Relaxed structures: YSc2N3

In YSc2N3, one N atom in 12 (next to 3 Sc and 3 Y) was replaced by C or O. All runs used one cell of 24 atoms, in which the atoms and the lattice relaxed.

C substituting for N (next to 3 Sc and 3 Y) in YSc2N3 (P-3m1), 1 in 12, relaxed in PBEsol (VASP):
{"group": "P3m1", "cell": {"a": 6.53, "c": 8.006}, "sites": [["C", "1a", 0, 0, 0.3191], ["N", "1b", "1/3", "2/3", 0.6818], ["N", "1c", "2/3", "1/3", 0.9998], ["N", "3d", 0.0004, 0.5002, 0.3194], ["N", "3d", 0.1673, 0.3347, 0.9982], ["N", "3d", 0.3347, 0.1674, 0.6814], ["Sc", "1a", 0, 0, 0.8409], ["Sc", "1b", "1/3", "2/3", 0.1602], ["Sc", "3d", 0.3361, 0.1681, 0.1582], ["Sc", "3d", 0.5, 0, 0.8405], ["Y", "1c", "2/3", "1/3", 0.499], ["Y", "3d", 0.1677, 0.3354, 0.502]]}
